Relaxed structures from a DFT study of Hf on Zr's site in Pb2ZrTiO6 (R3m)

They can include metastable forms and reference structures, such as a clean host or a free molecule. Learned potentials proposed many of the starting structures, and made any amorphous part.

A periodic cell (HfO36Pb12Ti6Zr5), relaxed in r2SCAN:
60
Lattice="5.7339 -6.621 -4.7477 -2.867 8.2762 -4.7477 5.7339 6.621 4.7477" pbc="T T T"
O 4.222 2.456 -7.615
Ti 2.871 1.656 -6.256
O 5.727 -1.656 -5.316
O 4.296 0.827 -5.312
O 2.859 3.313 -5.317
O 1.43 5.795 -5.305
O 4.311 5.774 -5.31
O 7.165 5.788 -5.31
Pb 5.741 3.313 -4.782
Zr 5.734 -0.005 -3.87
Zr 2.869 4.963 -3.868
Zr 8.602 4.961 -3.868
O 4.207 -0.87 -2.858
O 7.243 -0.891 -2.861
O 5.73 1.751 -2.862
O 1.355 4.079 -2.856
O 4.377 4.075 -2.858
O 7.085 4.084 -2.855
O 2.875 6.72 -2.868
O 8.623 6.722 -2.871
O 1.496 9.05 -2.872
O 7.243 9.036 -2.866
O 4.212 9.059 -2.861
Pb 5.782 -3.319 -2.442
Pb 2.87 1.659 -2.443
Pb 8.599 1.658 -2.436
Pb -0.014 6.625 -2.441
Pb 5.727 6.637 -2.438
Ti 2.877 -1.654 -1.497
Ti 8.608 -1.661 -1.504
Ti 0.005 3.3 -1.495
Ti 5.728 3.303 -1.496
Ti 2.858 8.277 -1.505
O 2.86 0.012 -0.554
O 8.597 -0.002 -0.572
O 7.159 2.477 -0.562
O 10.037 2.475 -0.561
O 5.722 4.967 -0.568
O 1.434 7.448 -0.559
O 7.173 7.443 -0.563
O 4.292 7.452 -0.564
O 2.858 9.936 -0.568
O 4.307 12.409 -0.561
O 1.435 2.472 -0.55
O 4.292 2.472 -0.546
Pb 0.012 0.006 -0.034
Pb 5.725 0.011 -0.027
Pb 2.868 4.955 -0.031
Pb 8.599 4.969 -0.026
Pb 5.738 9.936 -0.03
Hf 2.869 1.651 0.865
Zr 8.602 1.653 0.88
Zr 5.732 6.621 0.876
O 2.85 3.391 1.87
O 8.586 3.411 1.881
O 4.214 5.733 1.882
O 7.24 5.74 1.889
O 5.731 8.374 1.884
O 4.386 10.707 1.888
Pb 5.756 3.321 2.307

A periodic cell (HfO36Pb12Ti6Zr5, charge +2), relaxed in r2SCAN:
60
Lattice="5.7339 -6.621 -4.7477 -2.867 8.2762 -4.7477 5.7339 6.621 4.7477" pbc="T T T"
O 4.187 2.354 -7.628
Ti 2.945 1.657 -6.259
O 5.639 -1.658 -5.339
O 1.419 5.645 -5.335
O 7.12 5.773 -5.277
O 4.249 5.858 -5.297
O 4.189 0.772 -5.187
O 2.804 3.23 -5.198
Pb 0.204 3.334 -4.881
Pb 5.885 3.256 -4.91
Pb 3.043 -1.595 -4.849
Pb 8.436 8.197 -4.778
Zr 5.872 -0.053 -3.937
Zr 8.629 4.904 -3.931
Zr 2.918 5.032 -3.893
O 7.302 -1.045 -2.908
O 1.263 4.174 -2.886
O 2.603 6.846 -2.918
O 3.994 9.128 -2.889
O 4.353 -0.989 -2.844
O 1.606 -0.835 -2.759
O 5.629 1.658 -2.811
Pb 3.191 1.795 -2.758
O 7.034 4.07 -2.833
O 8.457 6.649 -2.847
O 7.151 8.983 -2.841
O 4.237 4.047 -2.735
Pb 0.085 6.465 -2.561
Pb 5.701 -3.21 -2.49
Pb 8.78 1.773 -2.494
Pb 6.016 6.553 -2.463
O 0.874 10.391 -2.503
Ti 2.892 -1.679 -1.505
Ti 8.633 -1.602 -1.499
Ti -0.009 3.293 -1.54
Ti 5.794 3.282 -1.494
Ti 3.007 8.184 -1.455
O 1.321 7.575 -0.661
O 7.13 2.409 -0.556
O 8.595 -0.022 -0.539
O 4.265 2.444 -0.501
O 1.36 2.481 -0.546
O 10.002 2.463 -0.529
O 5.693 4.905 -0.49
O 4.242 7.328 -0.498
O 7.134 7.415 -0.546
O 2.767 9.861 -0.544
O 4.338 12.398 -0.495
O 3.099 -0.149 -0.36
Pb 5.829 -0.008 -0.273
Pb 3.179 4.889 -0.178
Hf 2.672 1.545 0.564
Zr 8.558 1.667 0.893
Zr 5.858 6.614 0.93
O 2.824 3.259 1.903
O 8.587 3.378 1.922
O 4.28 5.648 1.905
O 5.632 8.369 1.896
O 4.279 10.641 1.949
Pb 5.87 3.364 2.23

A periodic cell (HfO36Pb12Ti6Zr5, charge +4), relaxed in r2SCAN:
60
Lattice="5.7339 -6.621 -4.7477 -2.867 8.2762 -4.7477 5.7339 6.621 4.7477" pbc="T T T"
O 4.292 2.324 -7.588
Ti 2.965 1.652 -6.26
O 5.751 -1.649 -5.354
O 1.317 5.524 -5.39
O 4.226 5.897 -5.298
O 4.191 0.713 -5.21
O 2.906 3.243 -5.212
O 7.071 5.715 -5.222
Pb 3.051 -1.627 -4.913
Pb 0.183 3.304 -4.921
Pb 5.819 3.258 -4.883
Zr 5.893 -0.082 -3.91
Zr 8.598 4.941 -3.853
Zr 2.869 5.031 -3.886
O 7.491 -0.917 -2.928
O 1.318 4.016 -2.889
O 7.07 3.99 -2.86
O 2.585 6.815 -2.874
O 3.919 9.124 -2.945
O 4.387 -1.162 -2.85
O 1.742 -0.648 -2.776
O 5.584 1.639 -2.848
Pb 3.119 1.839 -2.822
O 4.277 4.11 -2.78
O 8.402 6.698 -2.82
O 7.182 9.206 -2.788
O 1.045 10.54 -2.554
Pb 5.688 -3.393 -2.492
Pb 8.738 1.798 -2.504
Pb 0.043 6.545 -2.514
Pb 5.946 6.52 -2.445
Pb 3.014 11.655 -2.264
Ti 2.928 -1.606 -1.552
Ti -0.003 3.305 -1.551
Ti 5.772 3.268 -1.511
Ti 2.987 8.157 -1.464
Ti 8.573 -1.65 -1.427
O 2.881 9.983 -0.658
O 7.081 2.319 -0.614
O 5.802 4.932 -0.573
O 1.326 7.635 -0.627
O 4.156 12.551 -0.573
O 8.706 -0.02 -0.536
O 1.316 2.407 -0.516
O 4.253 2.457 -0.528
O 9.915 2.619 -0.461
O 4.194 7.3 -0.451
O 7.103 7.513 -0.534
O 3.133 -0.174 -0.344
Pb 5.806 0.084 -0.301
Pb 3.225 4.865 -0.167
Pb 11.309 -0.064 -0.075
Hf 2.698 1.557 0.558
Zr 8.525 1.646 0.857
Zr 5.917 6.616 0.924
O 2.837 3.226 1.938
O 8.053 3.389 1.915
O 4.625 5.207 1.919
O 4.326 10.703 1.938
O 5.516 8.268 2.006

A periodic cell (HfO36Pb12Ti6Zr5, charge +3, atomic moments summing to 0.9 μB), relaxed in r2SCAN:
60
Lattice="5.7339 -6.621 -4.7477 -2.867 8.2762 -4.7477 5.7339 6.621 4.7477" pbc="T T T"
O 4.281 2.293 -7.61
Ti 2.959 1.649 -6.266
O 5.692 -1.656 -5.351
O 1.38 5.586 -5.329
O 4.225 5.922 -5.29
O 4.192 0.746 -5.195
O 2.889 3.253 -5.233
O 7.103 5.782 -5.249
Pb 3.061 -1.658 -4.877
Pb 5.877 3.228 -4.854
Pb 0.182 3.317 -4.877
Pb 8.448 8.184 -4.802
Zr 5.861 -0.068 -3.924
Zr 8.623 4.905 -3.933
Zr 2.901 5.046 -3.884
O 7.368 -0.958 -2.914
O 1.327 4.047 -2.889
O 2.571 6.848 -2.907
O 4.021 9.083 -2.89
O 4.375 -1.055 -2.828
O 1.623 -0.837 -2.77
O 5.602 1.672 -2.828
Pb 3.129 1.857 -2.776
O 7.051 4.044 -2.837
O 4.263 4.066 -2.763
O 8.442 6.653 -2.835
O 7.231 9.077 -2.849
Pb 5.645 -3.303 -2.469
Pb 8.774 1.778 -2.495
Pb 0.035 6.524 -2.536
Pb 6.01 6.499 -2.462
O 0.865 10.51 -2.473
Ti 2.912 -1.658 -1.518
Ti 8.622 -1.594 -1.48
Ti -0.007 3.301 -1.548
Ti 5.776 3.268 -1.481
Ti 3.003 8.18 -1.454
O 1.299 7.61 -0.656
O 8.668 0.009 -0.563
O 2.782 9.886 -0.582
O 1.314 2.409 -0.533
O 7.093 2.386 -0.54
O 4.245 2.477 -0.491
O 9.948 2.564 -0.528
O 5.731 4.923 -0.524
O 4.198 7.296 -0.464
O 7.115 7.483 -0.539
O 4.283 12.439 -0.536
O 3.135 -0.155 -0.361
Pb 5.834 -0.015 -0.28
Pb 3.158 4.939 -0.186
Hf 2.676 1.545 0.542
Zr 8.561 1.645 0.89
Zr 5.875 6.613 0.915
O 2.76 3.257 1.93
O 8.511 3.367 1.926
O 4.346 5.496 1.883
O 5.562 8.318 1.934
O 4.329 10.674 1.907
Pb 5.911 3.417 2.276

A periodic cell (HfO36Pb12Ti6Zr5, charge +2), relaxed in r2SCAN:
60
Lattice="5.7339 -6.621 -4.7477 -2.867 8.2762 -4.7477 5.7339 6.621 4.7477" pbc="T T T"
O 4.27 2.376 -7.448
Ti 2.906 1.647 -6.208
O 5.716 -1.648 -5.309
O 1.411 5.769 -5.266
O 4.154 0.789 -5.153
O 2.775 3.307 -5.214
O 4.266 5.822 -5.244
O 7.148 5.849 -5.239
Pb 5.86 3.153 -4.906
Pb 2.93 -1.663 -4.783
Pb 0.204 3.288 -4.822
Pb 8.38 8.122 -4.845
Zr 5.744 -0.019 -3.899
Zr 8.662 4.898 -3.929
Zr 2.944 4.952 -3.788
O 7.306 -0.797 -2.857
O 5.734 1.758 -2.868
O 7.033 4.113 -2.884
O 1.288 4.206 -2.864
O 2.64 6.839 -2.879
O 4.296 -0.923 -2.783
O 1.616 -0.779 -2.828
O 8.453 6.658 -2.837
O 4.143 9.044 -2.81
O 7.231 9.052 -2.849
O 4.255 4.05 -2.589
Pb 2.813 1.543 -2.543
Pb 0.108 6.431 -2.527
Pb 6.004 6.583 -2.487
Pb 5.613 -3.293 -2.392
Pb 8.581 1.5 -2.422
Ti 5.86 3.367 -1.592
Ti 8.598 -1.769 -1.516
Ti -0.086 3.281 -1.512
Ti 3.005 8.188 -1.457
Ti 2.882 -1.626 -1.43
O 1.297 7.604 -0.658
O 2.664 9.944 -0.676
O 7.131 2.425 -0.553
O 2.868 0.024 -0.484
O 8.621 -0.017 -0.537
O 1.42 2.53 -0.55
O 10.023 2.478 -0.518
O 5.855 4.955 -0.516
O 7.091 7.506 -0.55
O 4.307 12.45 -0.483
O 4.282 2.518 -0.376
O 4.2 7.39 -0.413
Pb 5.884 -0.129 -0.242
Pb 2.904 4.905 -0.03
Hf 2.564 1.663 0.787
O 4.653 1.685 0.817
Zr 8.564 1.644 0.905
Zr 5.771 6.592 0.894
O 2.752 3.364 1.932
O 8.562 3.403 1.924
O 4.27 5.686 1.93
O 5.828 8.377 1.907
O 4.343 10.659 1.923
Pb 5.843 3.364 2.239

A periodic cell (HfO78Pb26Ti13Zr12), relaxed in r2SCAN:
130
Lattice="11.4679 -3.3105 4.7477 8.6009 1.6552 -9.4954 2.867 8.2762 9.4954" pbc="T T T"
O 9.95 2.43 -7.616
Ti 8.602 1.653 -6.246
O 7.164 0.824 -5.316
O 10.037 0.826 -5.315
O 12.903 0.83 -5.318
O 15.778 0.828 -5.32
O 8.599 3.31 -5.314
Pb 11.472 3.313 -4.774
Zr 11.471 0.002 -3.866
Zr 17.205 0.001 -3.865
Zr 8.605 4.965 -3.865
O 12.988 -0.881 -2.87
O 15.682 -0.876 -2.869
O 18.722 -0.882 -2.87
O 5.742 1.751 -2.863
O 11.465 1.753 -2.861
O 17.204 1.754 -2.865
O 7.086 4.081 -2.865
O 10.117 4.079 -2.863
O 12.816 4.085 -2.867
Pb 8.605 1.657 -2.435
Pb 14.341 1.66 -2.43
Pb 11.473 6.625 -2.432
Ti 14.337 -1.655 -1.495
Ti 5.743 3.305 -1.493
Ti 11.466 3.306 -1.492
Ti 17.204 3.311 -1.498
O 2.865 0.002 -0.568
O 8.601 0.012 -0.551
O 14.341 0.002 -0.565
O 4.302 2.479 -0.567
O 7.18 2.473 -0.554
O 10.021 2.476 -0.553
O 12.9 2.479 -0.566
O 15.765 2.482 -0.567
O 18.638 2.481 -0.565
O 11.466 4.964 -0.568
O 17.203 4.969 -0.567
O 10.039 7.449 -0.567
O 12.899 7.444 -0.57
Pb 5.748 0.004 -0.029
Pb 11.464 0.01 -0.028
Pb 17.208 -0.001 -0.027
Pb 8.605 4.953 -0.028
Pb 14.338 4.966 -0.028
Zr 2.869 1.656 0.883
Hf 8.606 1.654 0.865
Zr 14.339 1.654 0.884
Zr 11.47 6.62 0.881
Zr 17.206 6.622 0.881
O 11.47 -1.552 1.879
O 4.389 0.772 1.878
O 7.096 0.791 1.867
O 10.105 0.784 1.869
O 12.811 0.781 1.877
O 15.856 0.771 1.882
O 2.859 3.411 1.88
O 8.592 3.388 1.87
O 14.335 3.408 1.881
O 20.071 3.409 1.881
O 7.254 5.74 1.879
O 9.949 5.732 1.875
O 12.986 5.738 1.879
O 15.682 5.745 1.879
O 18.723 5.741 1.877
O 11.467 8.372 1.881
Pb 14.336 -1.651 2.321
Pb 8.608 -1.647 2.313
Pb 5.766 3.302 2.311
Pb 11.475 3.308 2.312
Pb 17.209 3.311 2.319
Pb 8.603 8.279 2.317
Pb 14.339 8.281 2.319
Ti 5.745 0.001 3.244
Ti 11.468 0.003 3.247
Ti 8.607 4.96 3.245
Ti 14.337 4.965 3.25
Ti 20.072 4.967 3.251
O 10.034 -0.826 4.18
O 12.902 -0.827 4.179
O 5.737 1.656 4.178
O 11.464 1.658 4.18
O 17.205 1.652 4.183
O 4.3 4.139 4.186
O 7.168 4.133 4.177
O 10.038 4.134 4.177
O 12.896 4.136 4.177
O 15.772 4.136 4.178
O 18.633 4.137 4.178
O 8.605 6.618 4.18
O 14.335 6.622 4.183
O 20.072 6.624 4.181
Pb 8.605 1.658 4.713
Pb 14.333 1.656 4.719
Pb 5.736 6.62 4.718
Pb 11.473 6.622 4.721
Pb 17.21 6.622 4.719
Zr 5.736 3.31 5.629
Zr 11.47 3.312 5.631
Zr 17.204 3.311 5.63
Zr 8.603 8.275 5.63
O 7.253 2.431 6.629
O 9.949 2.434 6.628
O 12.985 2.43 6.627
O 15.676 2.438 6.623
O 5.736 5.064 6.628
O 11.469 5.067 6.63
O 17.204 5.064 6.629
O 4.387 7.397 6.627
O 7.082 7.396 6.625
O 10.125 7.402 6.631
O 12.815 7.404 6.631
Pb 11.474 0.004 7.065
Pb 8.606 4.969 7.064
Pb 14.34 4.966 7.064
Ti 14.341 1.656 7.999
Ti 5.736 6.622 7.997
Ti 11.472 6.627 8.002
O 12.901 0.823 8.929
O 14.335 3.315 8.928
O 7.169 5.79 8.928
O 10.035 5.794 8.926
O 12.905 5.797 8.929
O 15.767 5.789 8.927
O 18.64 5.792 8.93
Pb 11.476 3.31 9.467
Zr 14.338 4.968 10.378
O 12.818 4.087 11.374
O 8.615 6.722 11.374
Pb 14.342 4.968 14.214

A periodic cell (HfO78Pb26Ti13Zr12, charge +2), relaxed in r2SCAN:
130
Lattice="11.4679 -3.3105 4.7477 8.6009 1.6552 -9.4954 2.867 8.2762 9.4954" pbc="T T T"
O 10.009 2.391 -7.609
Ti 8.688 1.695 -6.261
O 12.881 0.916 -5.357
O 15.729 0.776 -5.321
O 7.137 0.936 -5.335
O 8.608 3.339 -5.33
O 9.981 0.842 -5.231
Pb 11.619 3.345 -4.835
Zr 11.58 -0.006 -3.921
Zr 17.258 0.067 -3.92
Zr 8.627 5.008 -3.881
O 13.077 -0.852 -2.907
O 15.781 -0.89 -2.861
O 18.77 -0.828 -2.936
O 11.431 1.737 -2.86
O 5.647 1.767 -2.868
O 10.067 4.016 -2.872
O 7.053 4.122 -2.905
O 12.8 4.121 -2.903
O 17.164 1.762 -2.838
Pb 8.948 1.765 -2.71
Pb 14.489 1.701 -2.461
Pb 11.593 6.66 -2.464
Ti 14.414 -1.658 -1.521
Ti 11.522 3.332 -1.501
Ti 17.24 3.323 -1.511
Ti 5.725 3.363 -1.537
O 14.293 0.03 -0.582
O 4.289 2.522 -0.576
O 7.122 2.541 -0.557
O 10.044 2.469 -0.575
O 12.935 2.536 -0.585
O 18.664 2.486 -0.584
O 11.46 4.991 -0.593
O 17.251 4.975 -0.561
O 12.908 7.497 -0.568
O 8.777 -0.089 -0.479
O 2.995 -0.006 -0.549
O 15.786 2.494 -0.531
O 10.048 7.435 -0.549
Pb 11.696 -0.068 -0.282
Pb 5.631 -0.074 -0.069
Pb 17.273 0.023 -0.078
Pb 8.758 5.089 -0.15
Pb 14.43 4.952 -0.043
Hf 8.449 1.593 0.541
Zr 2.915 1.684 0.88
Zr 14.343 1.66 0.874
Zr 11.531 6.626 0.897
O 11.249 -1.381 1.783
O 7.141 0.702 1.819
O 12.628 0.884 1.799
O 7.308 5.556 1.819
O 9.981 5.689 1.845
O 4.435 0.833 1.862
O 15.799 0.767 1.894
O 8.614 3.252 1.913
O 2.839 3.429 1.88
O 14.373 3.404 1.905
O 20.09 3.421 1.902
O 15.735 5.726 1.866
O 13.044 5.766 1.877
O 18.768 5.783 1.902
O 11.417 8.379 1.894
Pb 14.617 -1.751 2.224
O 9.541 2.109 2.228
Pb 8.637 -1.715 2.255
Pb 17.255 3.326 2.298
Pb 5.771 3.386 2.303
Pb 11.635 3.376 2.25
Pb 14.504 8.286 2.266
Pb 8.734 8.46 2.272
Ti 5.818 0.047 3.203
Ti 20.127 4.974 3.24
Ti 11.624 -0.036 3.274
Ti 14.414 4.976 3.256
Ti 8.659 5.059 3.281
O 9.959 -0.632 4.059
O 17.167 1.695 4.143
O 14.395 6.66 4.145
O 12.879 -0.902 4.194
O 11.535 1.648 4.168
O 5.776 1.667 4.184
O 4.314 4.109 4.163
O 10.045 4.143 4.172
O 18.694 4.132 4.201
O 7.194 4.186 4.2
O 12.965 4.201 4.217
O 15.823 4.157 4.213
O 20.139 6.643 4.17
O 8.643 6.663 4.174
Pb 8.69 1.703 4.621
Pb 14.452 1.711 4.722
Pb 11.616 6.611 4.705
Pb 17.309 6.615 4.702
Pb 5.777 6.669 4.722
Zr 5.802 3.334 5.623
Zr 11.509 3.3 5.587
Zr 17.298 3.306 5.639
Zr 8.715 8.294 5.626
O 9.983 2.443 6.631
O 15.754 2.413 6.625
O 5.67 5.114 6.605
O 11.464 5.066 6.596
O 7.119 7.444 6.611
O 10.199 7.429 6.639
O 12.914 7.37 6.62
O 4.415 7.506 6.648
O 7.231 2.476 6.718
O 13.041 2.506 6.654
O 17.257 5.045 6.665
Pb 8.717 4.933 7.042
Pb 14.368 4.924 7.035
Pb 11.528 0.054 7.068
Ti 14.375 1.684 8.012
Ti 5.779 6.626 7.993
Ti 11.528 6.598 7.962
O 12.92 0.874 8.941
O 12.914 5.689 8.878
O 7.192 5.779 8.901
O 10.072 5.792 8.912
O 15.746 5.908 8.926
O 14.432 3.329 8.967
O 18.631 5.818 8.968
Pb 11.558 3.351 9.431
Pb 2.927 8.227 9.472
Zr 8.659 4.946 10.358
Zr 14.371 5.039 10.384
O 8.504 6.717 11.345
O 12.864 4.115 11.377

A periodic cell (HfO78Pb26Ti13Zr12, charge +4), relaxed in r2SCAN:
130
Lattice="11.4679 -3.3105 4.7477 8.6009 1.6552 -9.4954 2.867 8.2762 9.4954" pbc="T T T"
O 10.037 2.306 -7.618
Ti 8.641 1.665 -6.255
O 9.97 0.723 -5.304
O 15.706 0.714 -5.298
O 7.099 0.99 -5.308
O 12.868 0.965 -5.315
O 8.7 3.303 -5.311
Pb 11.536 3.335 -4.835
Zr 11.535 -0.013 -3.896
Zr 17.239 0.062 -3.896
Zr 8.606 5.009 -3.883
O 13.085 -0.767 -2.857
O 18.808 -0.743 -2.9
O 11.326 1.736 -2.895
O 5.539 1.775 -2.878
O 7.096 4.005 -2.902
O 12.842 4.018 -2.915
O 10.093 4.092 -2.864
O 15.804 -0.968 -2.836
O 17.065 1.751 -2.811
Pb 8.836 1.834 -2.694
Pb 14.401 1.69 -2.478
Pb 11.576 6.647 -2.493
Ti 14.385 -1.671 -1.5
Ti 11.511 3.311 -1.522
Ti 17.19 3.307 -1.479
Ti 5.702 3.353 -1.521
O 12.864 2.381 -0.655
O 3.025 -0.004 -0.558
O 7.087 2.423 -0.56
O 18.587 2.384 -0.567
O 9.978 2.533 -0.608
O 4.264 2.573 -0.555
O 11.59 4.963 -0.603
O 12.831 7.569 -0.582
O 8.844 -0.09 -0.457
O 14.361 -0.001 -0.52
O 15.686 2.623 -0.45
O 9.931 7.285 -0.461
Pb 11.626 -0.088 -0.313
Pb 8.812 5.007 -0.182
Pb 5.668 -0.103 -0.064
Pb 17.232 0.017 -0.067
Pb 14.385 4.949 -0.131
Hf 8.456 1.586 0.553
Zr 14.259 1.615 0.867
Zr 2.899 1.667 0.874
Zr 11.585 6.627 0.867
Zr 17.227 6.58 0.886
O 7.248 0.616 1.848
O 12.565 0.807 1.754
O 15.778 5.437 1.84
O 7.521 5.722 1.81
O 11.212 -1.43 1.851
O 4.496 0.899 1.865
O 2.863 3.396 1.908
O 13.74 3.409 1.885
O 19.962 3.393 1.939
O 10.346 5.245 1.884
O 18.796 5.843 1.906
O 13.172 5.996 1.889
O 11.289 8.356 1.88
O 15.783 0.92 1.962
O 8.598 3.226 1.96
O 9.719 2.285 2.146
Pb 14.558 -1.78 2.227
Pb 8.554 -1.676 2.258
Pb 5.597 3.272 2.279
Pb 17.313 3.308 2.291
Pb 14.378 8.355 2.264
Pb 8.658 8.452 2.276
Pb 11.608 3.493 2.552
Ti 5.778 0.01 3.242
Ti 14.438 5.038 3.245
Ti 11.601 -0.061 3.252
Ti 8.603 5.022 3.331
Ti 20.119 4.962 3.284
O 9.956 -0.55 4.112
O 11.621 1.773 4.052
O 12.852 -0.889 4.216
O 5.863 1.665 4.171
O 17.302 1.652 4.195
O 15.692 3.999 4.193
O 4.289 4.051 4.177
O 10.012 4.051 4.233
O 18.588 4.237 4.195
O 7.183 4.269 4.237
O 12.808 4.367 4.201
O 8.779 6.648 4.169
O 14.546 6.622 4.18
O 20.214 6.616 4.22
Pb 8.649 1.685 4.652
Pb 14.476 1.703 4.705
Pb 11.54 6.622 4.717
Pb 17.297 6.621 4.717
Pb 5.715 6.663 4.711
Zr 5.775 3.32 5.623
Zr 17.328 3.274 5.645
Zr 8.687 8.284 5.64
Zr 11.485 3.29 5.704
O 10.019 2.313 6.649
O 15.825 2.349 6.649
O 13.099 2.531 6.64
O 5.576 5.082 6.635
O 12.927 7.272 6.631
O 7.143 7.358 6.636
O 4.447 7.545 6.634
O 7.266 2.518 6.704
O 11.34 5.043 6.67
O 17.152 5.032 6.663
O 10.201 7.495 6.683
Pb 11.47 -0.013 7.077
Pb 14.424 4.924 7.05
Pb 8.695 4.956 7.062
Ti 14.357 1.673 8.018
Ti 5.772 6.617 7.982
Ti 11.51 6.595 7.99
O 12.885 0.913 8.948
O 8.73 3.315 8.924
O 12.857 5.636 8.933
O 15.704 5.922 8.937
O 14.484 3.311 8.975
O 7.103 5.695 8.954
O 18.577 5.728 8.977
O 10.004 5.865 8.963
Pb 11.509 3.359 9.466
Pb 2.875 8.238 9.459
Zr 14.329 5.016 10.407
O 12.914 3.976 11.429
O 8.455 6.682 11.38

A periodic cell (HfO78Pb26Ti13Zr12, charge +3, atomic moments summing to 0.9 μB), relaxed in r2SCAN:
130
Lattice="11.4679 -3.3105 4.7477 8.6009 1.6552 -9.4954 2.867 8.2762 9.4954" pbc="T T T"
O 10.039 2.33 -7.622
Ti 8.67 1.668 -6.262
O 12.864 0.93 -5.366
O 9.982 0.784 -5.263
O 15.717 0.752 -5.318
O 7.131 0.936 -5.334
O 8.663 3.31 -5.333
Pb 11.586 3.326 -4.838
Zr 11.551 -0.018 -3.912
Zr 17.264 0.03 -3.926
Zr 8.619 5.008 -3.895
O 15.793 -0.923 -2.86
O 13.084 -0.83 -2.911
O 18.799 -0.811 -2.931
O 5.611 1.745 -2.874
O 11.405 1.728 -2.87
O 17.135 1.753 -2.876
O 10.057 4.015 -2.867
O 7.079 4.05 -2.921
O 12.803 4.095 -2.917
Pb 8.887 1.823 -2.723
Pb 14.469 1.661 -2.472
Pb 11.627 6.623 -2.492
Ti 14.397 -1.676 -1.525
Ti 11.515 3.311 -1.506
Ti 17.226 3.313 -1.499
Ti 5.714 3.36 -1.55
O 3.016 -0.019 -0.562
O 14.303 0.011 -0.582
O 18.64 2.423 -0.6
O 4.277 2.538 -0.584
O 7.109 2.467 -0.587
O 10.031 2.472 -0.56
O 12.919 2.496 -0.596
O 17.266 4.95 -0.562
O 11.486 4.977 -0.613
O 12.883 7.509 -0.576
O 8.778 -0.107 -0.491
O 15.768 2.493 -0.54
O 9.992 7.374 -0.536
Pb 11.69 -0.082 -0.29
Pb 8.757 5.137 -0.2
Pb 5.639 -0.074 -0.085
Pb 17.251 0.022 -0.081
Pb 14.414 4.933 -0.065
Hf 8.446 1.572 0.506
Zr 14.328 1.642 0.871
Zr 2.914 1.669 0.866
Zr 11.523 6.612 0.876
O 11.23 -1.401 1.791
O 7.207 0.675 1.831
O 12.632 0.844 1.792
O 4.479 0.867 1.839
O 7.352 5.617 1.82
O 10.03 5.566 1.825
O 15.816 0.778 1.883
O 8.584 3.251 1.93
O 2.844 3.407 1.878
O 14.285 3.383 1.9
O 20.023 3.397 1.91
O 13.031 5.743 1.87
O 15.741 5.659 1.858
O 18.766 5.791 1.884
O 11.384 8.352 1.882
Pb 14.601 -1.762 2.218
Pb 8.618 -1.703 2.244
O 9.526 2.247 2.239
Pb 5.679 3.333 2.293
Pb 17.284 3.346 2.291
Pb 11.701 3.444 2.306
Pb 14.452 8.312 2.281
Pb 8.7 8.443 2.277
Ti 5.811 0.02 3.208
Ti 14.444 4.982 3.247
Ti 20.127 4.974 3.228
Ti 11.62 -0.052 3.271
Ti 8.645 5.058 3.29
O 9.948 -0.629 4.057
O 11.529 1.645 4.141
O 17.212 1.676 4.139
O 14.432 6.64 4.142
O 12.867 -0.925 4.2
O 5.805 1.662 4.166
O 4.308 4.083 4.15
O 15.798 4.113 4.205
O 7.197 4.201 4.2
O 10.053 4.15 4.178
O 12.936 4.197 4.196
O 18.654 4.158 4.182
O 20.156 6.63 4.168
O 8.68 6.669 4.155
Pb 8.676 1.639 4.696
Pb 14.444 1.701 4.714
Pb 5.761 6.648 4.71
Pb 11.581 6.59 4.699
Pb 17.297 6.596 4.702
Zr 5.797 3.312 5.608
Zr 11.495 3.278 5.588
Zr 17.302 3.285 5.642
Zr 8.704 8.282 5.625
O 9.982 2.395 6.62
O 15.762 2.381 6.617
O 13.048 2.497 6.644
O 11.435 5.033 6.609
O 5.623 5.088 6.602
O 12.925 7.306 6.618
O 7.129 7.384 6.602
O 10.199 7.415 6.63
O 4.425 7.513 6.638
O 7.248 2.47 6.693
O 17.221 5.04 6.653
Pb 8.726 4.94 7.023
Pb 14.362 4.916 7.031
Pb 11.523 0.016 7.061
Ti 14.359 1.677 8.007
Ti 5.778 6.611 7.981
Ti 11.524 6.58 7.952
O 12.912 0.87 8.94
O 12.886 5.649 8.89
O 7.164 5.736 8.9
O 10.049 5.788 8.91
O 15.724 5.909 8.92
O 14.444 3.313 8.96
O 18.612 5.781 8.96
Pb 11.541 3.372 9.423
Pb 2.94 8.207 9.461
Zr 8.643 4.949 10.351
Zr 14.361 5.024 10.387
O 8.492 6.716 11.341
O 12.87 4.063 11.378

A periodic cell (HfO36Pb12Ti6Zr5), relaxed in r2SCAN:
60
Lattice="5.7339 -6.621 -4.7477 -2.867 8.2762 -4.7477 5.7339 6.621 4.7477" pbc="T T T"
O 2.978 0.125 -7.567
O 4.133 2.59 -7.58
Ti 2.851 1.663 -6.192
O 5.626 -1.639 -5.255
O 4.332 0.939 -5.259
O 2.751 3.322 -5.253
O 4.32 5.72 -5.259
O 1.423 5.917 -5.207
O 7.168 5.885 -5.25
Pb -0.02 3.347 -4.744
Pb 5.733 3.337 -4.742
Zr 5.68 0.009 -3.82
Zr 2.855 4.972 -3.828
Zr 8.582 4.991 -3.823
O 7.142 -0.957 -2.815
O 4.09 -0.743 -2.801
O 0.125 1.769 -2.81
O 5.843 1.763 -2.812
O 4.313 4.004 -2.802
O 1.274 4.213 -2.806
O 7.03 4.174 -2.807
O 2.976 6.737 -2.825
O 7.149 8.948 -2.792
O 1.405 8.956 -2.805
O 4.131 9.174 -2.821
Pb 5.913 -3.34 -2.438
Pb 2.774 1.653 -2.404
Pb 8.485 1.742 -2.397
Pb 0.014 6.636 -2.402
Pb 5.699 6.679 -2.395
Ti 8.601 -1.623 -1.451
Ti 2.833 8.307 -1.457
Ti 2.89 -1.649 -1.44
Ti -0.037 3.326 -1.443
Ti 5.672 3.334 -1.443
O 2.688 0.038 -0.499
O 8.435 0.006 -0.499
O 4.316 2.42 -0.473
O 10.066 2.414 -0.49
O 1.445 2.583 -0.49
O 7.178 2.583 -0.506
O 5.627 4.98 -0.509
O 1.471 7.371 -0.5
O 7.218 7.365 -0.487
O 4.333 7.565 -0.521
O 2.746 9.938 -0.502
O 4.32 12.348 -0.507
Pb 0.035 0.027 0.003
Pb 5.772 0.01 -0.004
Pb 2.787 4.966 0.002
Pb 8.515 5.001 0.002
Hf 2.879 1.657 0.899
Zr 8.605 1.684 0.932
Zr 5.666 6.644 0.923
O 2.841 3.394 1.92
O 7.124 5.662 1.931
O 4.116 5.818 1.934
O 4.297 10.607 1.936
O 8.607 3.435 1.95
Pb 5.812 3.377 2.348
